Relaxed structures from a DFT study of interstitial Ru in C (Fd-3m)

They can include metastable forms and reference structures, such as a clean host or a free molecule. Learned potentials proposed many of the starting structures, and made any amorphous part.

A periodic cell (C128Ru, charge +2), relaxed in HSE06:
129
Lattice="7.1195 -7.1195 0 7.1195 0 7.1195 0 -7.1195 7.1195" pbc="T T T"
C 1.386 -0.465 1.249
C 6.65 -5.738 1.252
C 4.876 -4.015 1.32
C 3.109 -2.247 1.321
C 5.603 -6.492 2.038
C 0.644 -1.526 2.025
C 3.965 -4.887 2.213
C 2.238 -3.159 2.214
Ru 6.546 -7.722 2.968
C 4.846 -5.762 3.102
C 3.104 -4.021 3.108
C 6.674 -4.021 3.101
C 1.364 -2.278 3.102
C 4.881 -2.242 3.108
C 3.105 -0.447 3.098
C 7.758 -6.49 3.334
C 7.546 -10.26 4.002
C 9.32 -8.461 4.004
C 3.979 -6.692 4.001
C 2.21 -4.91 3.996
C 5.774 -4.919 4.006
C 3.99 -3.129 3.997
C 5.623 -8.612 4.242
C 7.399 -6.823 4.506
C 3.101 -5.796 4.887
C 10.207 -5.812 4.868
C 1.326 -4.021 4.887
C 4.883 -4.017 4.886
C 8.43 -4.036 4.867
C 3.103 -2.236 4.886
C 6.662 -2.242 4.878
C 4.88 -0.46 4.878
C 6.653 -9.412 4.966
C 8.45 -7.662 5.048
C 4.829 -7.582 4.964
C 6.568 -5.786 5.052
C 7.549 -12.028 5.768
C 5.76 -10.286 5.81
C 9.332 -10.246 5.778
C 3.955 -8.484 5.809
C 11.11 -8.464 5.772
C 2.211 -6.69 5.767
C 9.334 -6.699 5.814
C 3.992 -4.907 5.778
C 7.542 -4.905 5.814
C 5.774 -3.128 5.772
C 7.544 -8.532 5.873
C 5.704 -6.692 5.875
C 1.33 -5.792 6.648
C 11.99 -5.795 6.64
C 8.447 -2.252 6.638
C 6.666 -0.456 6.642
C 6.658 -11.141 6.662
C 4.872 -9.372 6.686
C 8.446 -9.382 6.703
C 3.103 -7.58 6.66
C 6.643 -7.597 6.724
C 10.221 -7.578 6.669
C 4.858 -5.795 6.704
C 8.438 -5.804 6.69
C 3.112 -4.009 6.655
C 6.66 -4.02 6.67
C 10.213 -4.029 6.66
C 4.886 -2.235 6.657
C 7.553 -13.804 7.521
C 5.76 -12.003 7.512
C 9.345 -12.014 7.529
C 2.24 -8.483 7.508
C 12.899 -8.456 7.529
C 11.08 -6.678 7.522
C 7.564 -3.161 7.52
C 3.984 -10.257 7.557
C 7.549 -10.243 7.553
C 11.121 -10.238 7.555
C 5.758 -8.482 7.587
C 9.334 -8.468 7.569
C 3.999 -6.689 7.552
C 7.544 -6.695 7.582
C 5.771 -4.905 7.57
C 9.325 -4.915 7.56
C 8.457 -11.093 8.399
C 10.234 -9.347 8.448
C 11.961 -7.546 8.39
C 3.154 -5.784 8.396
C 10.21 -5.797 8.444
C 4.895 -4.006 8.448
C 8.445 -4.032 8.445
C 6.691 -2.277 8.39
C 6.66 -9.365 8.459
C 4.878 -7.582 8.459
C 8.441 -7.582 8.459
C 6.66 -5.8 8.46
C 9.426 -13.797 9.228
C 7.557 -11.943 9.234
C 11.132 -12.017 9.327
C 5.766 -10.254 9.34
C 12.912 -10.251 9.342
C 9.342 -10.23 9.328
C 3.988 -8.475 9.339
C 7.549 -8.471 9.343
C 11.107 -8.447 9.34
C 5.769 -6.691 9.343
C 9.326 -6.688 9.341
C 7.552 -4.913 9.341
C 8.629 -12.746 9.989
C 10.247 -11.115 10.216
C 8.444 -9.358 10.224
C 11.991 -9.367 10.248
C 6.661 -7.581 10.228
C 10.217 -7.575 10.231
C 4.885 -5.797 10.224
C 8.441 -5.8 10.229
C 6.666 -4.024 10.231
C 11.109 -13.808 11.108
C 9.364 -11.999 11.081
C 12.889 -12.032 11.115
C 7.551 -10.252 11.109
C 11.102 -10.258 11.124
C 5.769 -8.471 11.112
C 9.327 -8.471 11.115
C 7.549 -6.69 11.113
C 11.996 -11.152 12.008
C 10.209 -9.367 12.007
C 8.442 -7.579 11.999
C 6.662 -5.799 11.999
C 12.886 -13.807 12.88
C 11.094 -12.037 12.882
C 9.323 -10.267 12.88
C 7.552 -8.473 12.879

A periodic cell (C128Ru, charge +1, net moment 1 μB), relaxed in HSE06:
129
Lattice="7.1195 -7.1195 0 7.1195 0 7.1195 0 -7.1195 7.1195" pbc="T T T"
C 6.653 -5.731 1.236
C 1.383 -0.468 1.244
C 4.878 -4.015 1.318
C 3.106 -2.245 1.321
C 5.636 -6.489 2.016
C 0.611 -1.474 2.039
C 3.969 -4.886 2.215
C 2.231 -3.148 2.217
Ru 6.495 -7.708 3.036
C 4.856 -5.761 3.088
C 3.103 -4.017 3.105
C 6.677 -4.023 3.097
C 1.353 -2.262 3.093
C 4.881 -2.242 3.107
C 3.102 -0.445 3.096
C 7.726 -6.49 3.301
C 7.546 -10.255 4.002
C 9.316 -8.457 4.002
C 3.99 -6.696 3.998
C 2.214 -4.909 3.995
C 5.777 -4.922 4.003
C 3.991 -3.127 3.995
C 5.593 -8.671 4.276
C 7.407 -6.821 4.505
C 3.107 -5.797 4.883
C 10.206 -5.814 4.871
C 1.327 -4.018 4.883
C 4.887 -4.018 4.883
C 8.428 -4.04 4.868
C 3.102 -2.233 4.883
C 6.663 -2.243 4.877
C 4.881 -0.46 4.877
C 6.65 -9.426 4.974
C 4.828 -7.595 4.97
C 8.453 -7.65 5.049
C 6.574 -5.789 5.054
C 7.552 -12.027 5.765
C 5.766 -10.295 5.818
C 9.333 -10.245 5.776
C 3.95 -8.481 5.813
C 11.111 -8.464 5.771
C 2.215 -6.69 5.764
C 9.338 -6.701 5.818
C 3.995 -4.907 5.776
C 7.538 -4.904 5.818
C 5.775 -3.129 5.771
C 7.547 -8.532 5.87
C 5.704 -6.693 5.874
C 1.333 -5.792 6.642
C 11.991 -5.795 6.64
C 8.445 -2.251 6.642
C 6.668 -0.455 6.641
C 6.659 -11.143 6.662
C 4.872 -9.373 6.688
C 8.448 -9.38 6.701
C 3.1 -7.583 6.662
C 6.644 -7.598 6.722
C 10.225 -7.576 6.671
C 4.86 -5.796 6.704
C 8.439 -5.803 6.692
C 3.115 -4.008 6.652
C 6.662 -4.017 6.674
C 10.213 -4.029 6.662
C 4.888 -2.234 6.655
C 7.558 -13.8 7.516
C 5.765 -11.999 7.506
C 9.347 -12.014 7.525
C 2.237 -8.478 7.51
C 12.9 -8.457 7.528
C 11.085 -6.682 7.526
C 7.558 -3.152 7.53
C 3.983 -10.256 7.558
C 7.552 -10.242 7.551
C 11.123 -10.238 7.554
C 5.759 -8.482 7.587
C 9.338 -8.468 7.57
C 3.998 -6.688 7.551
C 7.546 -6.695 7.581
C 5.771 -4.905 7.571
C 9.326 -4.913 7.563
C 8.459 -11.091 8.396
C 10.239 -9.347 8.449
C 11.974 -7.544 8.387
C 3.154 -5.787 8.394
C 10.214 -5.796 8.445
C 4.896 -4.007 8.45
C 8.444 -4.027 8.447
C 6.688 -2.263 8.398
C 6.662 -9.365 8.458
C 4.878 -7.581 8.458
C 8.444 -7.581 8.459
C 6.661 -5.799 8.46
C 9.422 -13.795 9.224
C 7.563 -11.942 9.227
C 11.129 -12.02 9.326
C 5.768 -10.254 9.338
C 9.344 -10.232 9.327
C 12.907 -10.249 9.345
C 3.987 -8.473 9.339
C 7.551 -8.472 9.342
C 11.116 -8.451 9.344
C 5.77 -6.691 9.342
C 9.331 -6.688 9.341
C 7.552 -4.911 9.342
C 8.627 -12.756 9.986
C 10.239 -11.126 10.219
C 8.446 -9.359 10.224
C 6.663 -7.581 10.227
C 10.223 -7.577 10.23
C 4.885 -5.798 10.224
C 8.444 -5.799 10.228
C 6.666 -4.021 10.231
C 11.98 -9.389 10.26
C 11.108 -13.809 11.107
C 9.356 -12.01 11.08
C 12.889 -12.032 11.115
C 7.552 -10.254 11.107
C 11.091 -10.271 11.121
C 5.77 -8.472 11.112
C 9.33 -8.472 11.114
C 7.552 -6.69 11.112
C 11.994 -11.156 12.01
C 10.207 -9.371 12.009
C 8.444 -7.58 11.997
C 6.664 -5.799 11.997
C 12.888 -13.807 12.879
C 11.094 -12.039 12.882
C 9.32 -10.268 12.882
C 7.553 -8.473 12.879

A periodic cell (C128Ru, net moment 2 μB), relaxed in HSE06:
129
Lattice="7.1195 -7.1195 0 7.1195 0 7.1195 0 -7.1195 7.1195" pbc="T T T"
C 6.666 -5.765 1.333
C 4.88 -3.992 1.337
C 3.098 -2.223 1.336
C 1.319 -0.445 1.329
C 7.546 -8.455 2.215
C 5.771 -6.63 2.245
C 3.987 -4.876 2.231
C 2.207 -3.109 2.226
C 6.662 -7.561 3.106
C 4.885 -5.785 3.104
C 8.453 -5.783 3.101
C 3.1 -3.994 3.122
C 6.672 -4.012 3.095
C 1.321 -2.22 3.113
C 4.881 -2.228 3.121
C 3.106 -0.445 3.116
C 5.785 -4.949 3.946
C 7.55 -10.232 4.002
C 5.771 -8.454 3.998
C 9.337 -8.455 4.006
C 3.987 -6.671 4.009
C 7.561 -6.688 3.99
C 2.205 -4.893 4.002
C 4.013 -3.12 4.013
C 4.918 -4.114 4.8
C 6.662 -9.34 4.891
C 4.881 -7.571 4.89
C 8.447 -7.561 4.892
C 3.094 -5.821 4.871
C 6.681 -5.815 4.874
C 10.221 -5.765 4.886
C 1.303 -3.995 4.874
C 8.459 -4.013 4.881
C 6.675 -2.268 4.879
C 3.119 -2.21 4.918
C 4.862 -0.4 4.894
C 5.941 -3.37 5.613
C 3.99 -4.967 5.723
C 7.542 -12.008 5.782
C 5.77 -10.226 5.782
C 9.31 -10.245 5.752
C 3.988 -8.457 5.782
C 7.552 -8.453 5.781
C 11.032 -8.276 5.786
C 2.196 -6.693 5.782
C 5.778 -6.694 5.774
C 9.308 -6.632 5.781
C 7.608 -4.95 5.767
C 2.982 -4.177 6.495
C 5.078 -2.914 6.5
C 6.758 -4.115 6.636
C 6.661 -11.112 6.673
C 4.88 -9.342 6.673
C 8.44 -9.334 6.68
C 3.097 -7.575 6.672
C 6.663 -7.57 6.673
C 10.155 -7.456 6.675
C 1.297 -5.808 6.67
C 4.891 -5.816 6.665
C 8.45 -5.786 6.668
C 11.994 -5.752 6.679
C 10.217 -3.992 6.674
C 8.433 -2.228 6.672
C 6.659 -0.4 6.69
C 11.853 -8.834 6.818
C 9.303 -12.062 7.53
C 7.54 -3.121 7.539
C 7.548 -13.783 7.56
C 5.77 -11.994 7.565
C 3.987 -10.227 7.565
C 7.55 -10.223 7.561
C 2.204 -8.458 7.562
C 5.77 -8.457 7.564
C 9.263 -8.358 7.577
C 12.881 -8.274 7.644
C 3.994 -6.692 7.558
C 7.542 -6.671 7.566
C 11.087 -6.608 7.583
C 5.834 -4.971 7.565
C 9.321 -4.877 7.565
Ru 10.936 -10.285 7.744
C 8.445 -11.111 8.436
C 3.113 -5.806 8.444
C 6.636 -2.212 8.435
C 6.658 -9.34 8.457
C 4.882 -7.575 8.457
C 8.392 -7.516 8.461
C 11.996 -7.455 8.518
C 6.685 -5.823 8.458
C 10.206 -5.745 8.467
C 8.432 -3.994 8.454
C 5.062 -4.186 8.572
C 10.01 -9.045 8.655
C 9.335 -13.801 9.337
C 7.564 -12.005 9.329
C 5.772 -10.231 9.343
C 3.99 -8.459 9.348
C 7.55 -4.894 9.347
C 11.148 -12.068 9.371
C 9.295 -10.193 9.374
C 12.92 -10.249 9.361
C 7.529 -8.445 9.356
C 11.094 -8.36 9.404
C 5.771 -6.693 9.356
C 9.314 -6.644 9.357
C 10.239 -11.113 10.227
C 11.993 -9.337 10.232
C 8.432 -5.773 10.241
C 8.414 -9.339 10.258
C 6.647 -7.573 10.255
C 10.21 -7.518 10.28
C 4.883 -5.809 10.258
C 6.679 -3.997 10.251
C 11.113 -13.784 11.123
C 9.343 -12.005 11.107
C 12.89 -12.009 11.129
C 7.558 -10.237 11.112
C 11.11 -10.224 11.12
C 5.751 -8.469 11.149
C 9.314 -8.445 11.142
C 7.537 -6.673 11.134
C 12.001 -11.113 12.012
C 10.217 -9.34 12.015
C 8.418 -7.573 12.027
C 6.655 -5.771 12.018
C 12.883 -13.763 12.907
C 11.106 -11.994 12.901
C 9.328 -10.231 12.899
C 7.522 -8.47 12.921

A periodic cell (C128Ru, charge -1, net moment 1 μB), relaxed in HSE06:
129
Lattice="7.1195 -7.1195 0 7.1195 0 7.1195 0 -7.1195 7.1195" pbc="T T T"
C 6.664 -5.724 1.226
C 4.881 -4.014 1.317
C 3.1 -2.24 1.323
C 1.371 -0.46 1.254
C 5.676 -6.49 1.995
C 7.687 -8.545 2.072
C 3.975 -4.886 2.217
C 2.224 -3.138 2.224
Ru 6.414 -7.708 3.109
C 4.876 -5.76 3.072
C 3.104 -4.013 3.102
C 6.691 -4.026 3.091
C 1.341 -2.244 3.089
C 4.882 -2.24 3.105
C 3.091 -0.435 3.094
C 7.706 -6.495 3.278
C 7.546 -10.247 4.004
C 9.305 -8.449 4.004
C 4.006 -6.699 3.994
C 2.218 -4.908 3.994
C 5.795 -4.933 3.998
C 3.993 -3.128 3.994
C 5.553 -8.738 4.311
C 7.425 -6.833 4.498
C 3.116 -5.799 4.877
C 10.194 -5.819 4.866
C 1.329 -4.016 4.879
C 4.896 -4.023 4.877
C 8.424 -4.046 4.867
C 3.1 -2.23 4.878
C 6.666 -2.243 4.876
C 4.879 -0.459 4.876
C 6.645 -9.436 4.98
C 4.826 -7.609 4.977
C 8.443 -7.656 5.058
C 6.59 -5.809 5.061
C 7.553 -12.025 5.763
C 5.771 -10.304 5.824
C 9.335 -10.243 5.773
C 3.945 -8.477 5.819
C 11.11 -8.464 5.77
C 2.22 -6.689 5.762
C 9.333 -6.71 5.819
C 4.003 -4.909 5.771
C 7.534 -4.908 5.821
C 5.777 -3.131 5.77
C 7.552 -8.539 5.874
C 5.708 -6.696 5.874
C 1.336 -5.79 6.636
C 11.991 -5.795 6.639
C 3.121 -4.007 6.645
C 8.442 -2.249 6.647
C 6.67 -0.453 6.642
C 6.658 -11.147 6.665
C 4.872 -9.375 6.69
C 8.446 -9.379 6.702
C 3.094 -7.585 6.668
C 6.646 -7.602 6.725
C 10.226 -7.575 6.672
C 4.865 -5.801 6.703
C 8.44 -5.803 6.694
C 6.666 -4.016 6.676
C 10.212 -4.029 6.663
C 4.892 -2.233 6.652
C 7.562 -13.795 7.515
C 5.773 -11.997 7.504
C 9.353 -12.008 7.516
C 7.557 -10.239 7.545
C 2.226 -8.469 7.52
C 12.902 -8.457 7.529
C 4 -6.686 7.547
C 11.089 -6.686 7.527
C 7.551 -3.144 7.538
C 3.982 -10.253 7.562
C 11.127 -10.238 7.551
C 5.759 -8.483 7.589
C 9.342 -8.47 7.571
C 7.547 -6.696 7.582
C 5.771 -4.905 7.571
C 9.326 -4.912 7.566
C 8.462 -11.076 8.382
C 11.99 -7.537 8.381
C 3.161 -5.785 8.386
C 10.219 -5.795 8.446
C 6.69 -2.251 8.406
C 6.664 -9.365 8.456
C 10.247 -9.344 8.45
C 4.877 -7.581 8.457
C 8.448 -7.581 8.46
C 6.663 -5.798 8.46
C 4.899 -4.006 8.45
C 8.444 -4.021 8.45
C 9.42 -13.768 9.22
C 7.594 -11.928 9.212
C 11.128 -12.02 9.322
C 5.772 -10.255 9.338
C 9.347 -10.229 9.32
C 12.904 -10.243 9.347
C 3.981 -8.468 9.34
C 7.554 -8.472 9.342
C 11.132 -8.452 9.346
C 5.769 -6.691 9.342
C 9.337 -6.689 9.341
C 7.553 -4.907 9.343
C 8.606 -12.749 9.961
C 10.226 -11.139 10.218
C 8.45 -9.359 10.222
C 6.664 -7.581 10.227
C 10.234 -7.578 10.229
C 4.883 -5.797 10.223
C 8.448 -5.798 10.227
C 6.667 -4.016 10.232
C 11.968 -9.412 10.273
C 11.103 -13.808 11.106
C 9.337 -12.021 11.065
C 12.888 -12.032 11.114
C 7.554 -10.255 11.106
C 11.078 -10.285 11.112
C 5.77 -8.471 11.111
C 9.334 -8.473 11.113
C 7.554 -6.69 11.112
C 11.989 -11.163 12.011
C 10.203 -9.375 12.01
C 8.448 -7.58 11.996
C 6.664 -5.798 11.996
C 12.889 -13.807 12.878
C 11.088 -12.044 12.88
C 9.315 -10.27 12.883
C 7.554 -8.471 12.88

A periodic cell (C128Ru, charge -2, net moment 2 μB), relaxed in HSE06:
129
Lattice="7.1195 -7.1195 0 7.1195 0 7.1195 0 -7.1195 7.1195" pbc="T T T"
C 6.665 -5.765 1.336
C 4.879 -3.994 1.338
C 3.096 -2.224 1.336
C 1.318 -0.446 1.33
C 7.541 -8.459 2.211
C 5.765 -6.634 2.242
C 3.986 -4.879 2.231
C 2.205 -3.112 2.226
C 6.659 -7.565 3.105
C 4.883 -5.789 3.106
C 8.449 -5.786 3.103
C 3.101 -3.995 3.125
C 6.668 -4.015 3.099
C 1.32 -2.221 3.113
C 4.88 -2.229 3.122
C 3.104 -0.446 3.116
C 5.78 -4.951 3.948
C 7.552 -10.235 4.004
C 5.767 -8.461 3.993
C 9.338 -8.458 4.009
C 3.983 -6.67 4.013
C 7.559 -6.691 3.989
C 2.206 -4.893 4.007
C 4.013 -3.121 4.018
C 4.919 -4.111 4.808
C 6.661 -9.342 4.889
C 4.879 -7.574 4.888
C 8.445 -7.564 4.892
C 3.098 -5.815 4.88
C 6.678 -5.82 4.874
C 10.218 -5.767 4.886
C 1.313 -3.99 4.882
C 8.455 -4.017 4.882
C 6.671 -2.27 4.882
C 3.123 -2.21 4.924
C 4.859 -0.387 4.876
C 5.948 -3.371 5.605
C 3.986 -4.959 5.741
C 7.549 -12.005 5.784
C 9.326 -10.25 5.769
C 5.769 -10.229 5.78
C 3.986 -8.46 5.78
C 7.552 -8.459 5.782
C 11.04 -8.263 5.769
C 2.196 -6.688 5.786
C 5.774 -6.698 5.775
C 9.309 -6.635 5.783
C 7.607 -4.955 5.768
C 3.017 -4.154 6.546
C 5.11 -2.903 6.506
C 6.753 -4.119 6.631
C 6.663 -11.112 6.674
C 4.879 -9.343 6.672
C 8.446 -9.335 6.681
C 3.096 -7.574 6.672
C 6.662 -7.573 6.672
C 10.156 -7.465 6.67
C 1.307 -5.798 6.679
C 4.891 -5.816 6.667
C 8.448 -5.791 6.668
C 11.993 -5.754 6.678
C 10.215 -3.994 6.673
C 8.431 -2.229 6.672
C 6.673 -0.386 6.691
C 11.896 -8.791 6.751
C 9.32 -12.046 7.537
C 7.536 -3.124 7.535
C 7.556 -13.774 7.559
C 5.77 -11.995 7.565
C 3.986 -10.229 7.564
C 7.555 -10.226 7.564
C 2.203 -8.459 7.561
C 5.768 -8.46 7.564
C 9.26 -8.364 7.583
C 12.89 -8.256 7.623
C 3.991 -6.691 7.56
C 7.538 -6.672 7.568
C 11.086 -6.613 7.579
C 5.83 -4.981 7.571
C 9.32 -4.88 7.564
Ru 11.002 -10.19 7.769
C 8.452 -11.114 8.445
C 3.109 -5.803 8.447
C 6.629 -2.214 8.426
C 6.658 -9.344 8.457
C 4.88 -7.576 8.456
C 8.388 -7.517 8.451
C 11.996 -7.462 8.512
C 6.685 -5.827 8.453
C 10.205 -5.749 8.465
C 8.43 -3.996 8.452
C 5.052 -4.223 8.57
C 9.941 -9.036 8.695
C 9.334 -13.803 9.337
C 7.56 -12.005 9.33
C 5.77 -10.233 9.345
C 3.989 -8.46 9.348
C 7.55 -4.898 9.346
C 11.142 -12.062 9.356
C 12.917 -10.265 9.352
C 9.29 -10.194 9.373
C 7.526 -8.45 9.358
C 11.083 -8.368 9.398
C 5.768 -6.694 9.357
C 9.313 -6.649 9.353
C 10.23 -11.117 10.217
C 11.99 -9.343 10.22
C 8.435 -5.775 10.241
C 6.68 -3.996 10.248
C 8.4 -9.354 10.27
C 6.645 -7.576 10.253
C 10.215 -7.523 10.277
C 4.875 -5.81 10.256
C 11.116 -13.779 11.116
C 9.341 -12.006 11.109
C 12.888 -12.01 11.125
C 7.547 -10.235 11.121
C 11.105 -10.229 11.113
C 5.748 -8.467 11.149
C 9.31 -8.451 11.142
C 7.538 -6.673 11.133
C 11.997 -11.113 12.008
C 10.214 -9.345 12.012
C 8.42 -7.573 12.027
C 6.658 -5.766 12.017
C 12.886 -13.757 12.902
C 11.105 -11.996 12.899
C 9.325 -10.233 12.898
C 7.521 -8.467 12.921

A periodic cell (C128Ru, charge -4), relaxed in HSE06:
129
Lattice="7.1195 -7.1195 0 7.1195 0 7.1195 0 -7.1195 7.1195" pbc="T T T"
C 6.665 -5.764 1.341
C 4.877 -3.994 1.336
C 3.092 -2.225 1.336
C 1.314 -0.445 1.337
C 7.542 -8.453 2.225
C 5.764 -6.626 2.249
C 3.983 -4.879 2.231
C 2.203 -3.111 2.226
C 6.661 -7.563 3.108
C 4.885 -5.782 3.113
C 8.447 -5.787 3.103
C 3.097 -3.993 3.123
C 6.668 -4.016 3.099
C 1.318 -2.217 3.115
C 4.877 -2.23 3.12
C 3.103 -0.447 3.115
C 7.547 -10.236 4.002
C 5.764 -8.461 3.991
C 9.341 -8.461 4.008
C 3.98 -6.666 4.016
C 7.555 -6.689 3.99
C 2.202 -4.895 4.005
C 5.775 -4.941 3.954
C 4.006 -3.119 4.017
C 4.907 -4.093 4.814
C 6.661 -9.343 4.886
C 4.876 -7.571 4.888
C 8.446 -7.565 4.894
C 3.097 -5.809 4.883
C 6.68 -5.819 4.874
C 10.219 -5.773 4.884
C 1.307 -3.989 4.879
C 8.455 -4.026 4.879
C 6.663 -2.285 4.875
C 3.123 -2.214 4.922
C 4.86 -0.394 4.87
C 5.931 -3.367 5.605
C 3.983 -4.943 5.741
C 7.546 -12.008 5.783
C 9.324 -10.252 5.765
C 5.766 -10.229 5.778
C 3.981 -8.46 5.778
C 7.552 -8.461 5.782
C 11.049 -8.295 5.773
C 2.189 -6.689 5.786
C 5.771 -6.696 5.775
C 9.318 -6.643 5.786
C 7.615 -4.974 5.762
C 3.016 -4.141 6.544
C 6.751 -4.116 6.616
C 6.664 -11.112 6.674
C 4.878 -9.344 6.669
C 8.451 -9.335 6.681
C 3.091 -7.574 6.673
C 6.66 -7.573 6.672
C 10.169 -7.481 6.666
C 1.303 -5.802 6.68
C 4.892 -5.808 6.667
C 8.454 -5.799 6.666
C 11.993 -5.756 6.676
C 10.212 -3.997 6.67
C 5.315 -2.871 6.668
C 8.425 -2.233 6.671
C 6.664 -0.38 6.695
C 11.896 -8.8 6.756
C 9.324 -12.04 7.533
C 7.53 -3.123 7.53
C 7.55 -13.775 7.559
C 5.769 -11.997 7.564
C 3.982 -10.231 7.563
C 7.558 -10.228 7.564
C 2.195 -8.46 7.561
C 5.766 -8.46 7.564
C 9.269 -8.364 7.585
C 12.875 -8.224 7.629
C 3.989 -6.687 7.56
C 7.536 -6.675 7.569
C 11.089 -6.613 7.578
C 5.827 -4.978 7.569
C 9.319 -4.883 7.564
Ru 11.003 -10.19 7.766
C 8.462 -11.115 8.442
C 8.39 -7.521 8.449
C 3.108 -5.793 8.446
C 6.682 -5.825 8.449
C 8.435 -3.996 8.45
C 6.611 -2.215 8.399
C 6.657 -9.348 8.457
C 4.876 -7.576 8.454
C 11.999 -7.442 8.516
C 10.203 -5.75 8.464
C 5.048 -4.23 8.58
C 9.942 -9.016 8.703
C 9.332 -13.805 9.335
C 7.556 -12.004 9.33
C 11.136 -12.049 9.344
C 12.915 -10.258 9.342
C 5.77 -10.234 9.344
C 9.322 -10.206 9.344
C 3.986 -8.46 9.347
C 7.546 -4.897 9.342
C 7.527 -8.457 9.358
C 11.079 -8.358 9.394
C 5.766 -6.695 9.358
C 9.31 -6.65 9.353
C 10.233 -11.119 10.204
C 11.993 -9.34 10.209
C 6.643 -7.58 10.248
C 8.431 -5.777 10.239
C 6.676 -3.992 10.239
C 8.393 -9.358 10.271
C 10.213 -7.521 10.275
C 4.879 -5.823 10.262
C 11.123 -13.788 11.119
C 9.346 -12.008 11.111
C 12.885 -12.014 11.118
C 7.539 -10.237 11.119
C 11.103 -10.23 11.105
C 5.748 -8.47 11.145
C 9.3 -8.453 11.139
C 7.533 -6.676 11.132
C 11.993 -11.111 12.002
C 10.211 -9.349 12.007
C 8.414 -7.579 12.027
C 6.652 -5.767 12.013
C 12.884 -13.759 12.9
C 11.105 -11.998 12.895
C 9.321 -10.236 12.895
C 7.506 -8.479 12.925

A periodic cell (C128Ru, charge -3, net moment 1 μB), relaxed in HSE06:
129
Lattice="7.1195 -7.1195 0 7.1195 0 7.1195 0 -7.1195 7.1195" pbc="T T T"
C 6.666 -5.767 1.337
C 4.88 -3.994 1.339
C 3.096 -2.223 1.337
C 1.317 -0.446 1.331
C 7.541 -8.458 2.212
C 5.766 -6.634 2.241
C 3.987 -4.878 2.232
C 2.206 -3.111 2.226
C 6.661 -7.566 3.104
C 4.888 -5.789 3.105
C 8.45 -5.786 3.103
C 3.105 -3.993 3.126
C 6.67 -4.019 3.098
C 1.321 -2.219 3.113
C 4.882 -2.23 3.126
C 3.105 -0.446 3.117
C 5.784 -4.956 3.942
C 7.552 -10.235 4.002
C 5.768 -8.462 3.992
C 9.341 -8.459 4.01
C 3.985 -6.669 4.015
C 7.56 -6.693 3.989
C 2.208 -4.892 4.006
C 4.02 -3.12 4.026
C 4.93 -4.108 4.809
C 6.663 -9.342 4.888
C 4.88 -7.573 4.888
C 8.448 -7.564 4.893
C 3.101 -5.814 4.88
C 6.682 -5.822 4.872
C 10.218 -5.768 4.885
C 1.312 -3.989 4.879
C 8.455 -4.021 4.881
C 6.669 -2.281 4.885
C 3.133 -2.212 4.931
C 4.855 -0.385 4.884
C 5.948 -3.374 5.613
C 3.99 -4.957 5.736
C 7.548 -12.006 5.783
C 9.33 -10.253 5.767
C 5.769 -10.228 5.78
C 3.985 -8.46 5.779
C 7.555 -8.46 5.783
C 11.04 -8.259 5.779
C 2.195 -6.689 5.785
C 5.776 -6.698 5.775
C 9.311 -6.636 5.786
C 7.613 -4.963 5.766
C 3.013 -4.16 6.539
C 5.122 -2.904 6.524
C 6.755 -4.116 6.621
C 6.665 -11.112 6.674
C 4.879 -9.343 6.672
C 8.452 -9.336 6.682
C 3.096 -7.575 6.672
C 6.663 -7.574 6.673
C 10.158 -7.461 6.672
C 1.303 -5.802 6.678
C 4.892 -5.814 6.665
C 8.45 -5.793 6.667
C 11.993 -5.753 6.678
C 10.215 -3.994 6.672
C 8.428 -2.23 6.67
C 6.667 -0.383 6.694
C 11.889 -8.801 6.76
C 9.318 -12.049 7.534
C 7.529 -3.122 7.53
C 7.552 -13.776 7.557
C 5.771 -11.995 7.565
C 3.986 -10.229 7.564
C 7.559 -10.227 7.565
C 2.201 -8.459 7.561
C 5.769 -8.461 7.565
C 9.261 -8.363 7.586
C 12.881 -8.248 7.622
C 3.992 -6.69 7.559
C 7.537 -6.672 7.569
C 11.086 -6.611 7.58
C 5.828 -4.976 7.566
C 9.32 -4.879 7.564
Ru 10.969 -10.2 7.769
C 8.457 -11.116 8.443
C 3.109 -5.802 8.446
C 8.43 -3.993 8.449
C 6.619 -2.215 8.412
C 6.659 -9.345 8.459
C 4.879 -7.576 8.456
C 8.388 -7.517 8.453
C 11.997 -7.457 8.511
C 6.681 -5.824 8.45
C 10.206 -5.746 8.466
C 5.045 -4.213 8.562
C 9.939 -9.021 8.709
C 9.335 -13.804 9.336
C 7.56 -12.006 9.329
C 12.913 -10.262 9.342
C 5.771 -10.234 9.347
C 3.99 -8.46 9.35
C 7.548 -4.895 9.344
C 11.142 -12.059 9.351
C 9.294 -10.197 9.37
C 7.526 -8.451 9.361
C 11.08 -8.363 9.4
C 5.768 -6.694 9.358
C 9.313 -6.647 9.354
C 10.232 -11.116 10.21
C 11.989 -9.341 10.214
C 8.434 -5.773 10.24
C 6.678 -3.993 10.243
C 8.401 -9.357 10.27
C 6.643 -7.578 10.256
C 10.216 -7.519 10.28
C 4.876 -5.811 10.256
C 11.117 -13.78 11.12
C 9.344 -12.006 11.109
C 12.887 -12.009 11.122
C 7.544 -10.238 11.124
C 11.104 -10.227 11.108
C 9.308 -8.45 11.142
C 7.536 -6.673 11.134
C 5.747 -8.472 11.155
C 11.996 -11.111 12.006
C 10.213 -9.346 12.01
C 8.417 -7.576 12.029
C 6.656 -5.765 12.016
C 12.884 -13.754 12.903
C 11.105 -11.995 12.898
C 9.323 -10.234 12.897
C 7.515 -8.471 12.924
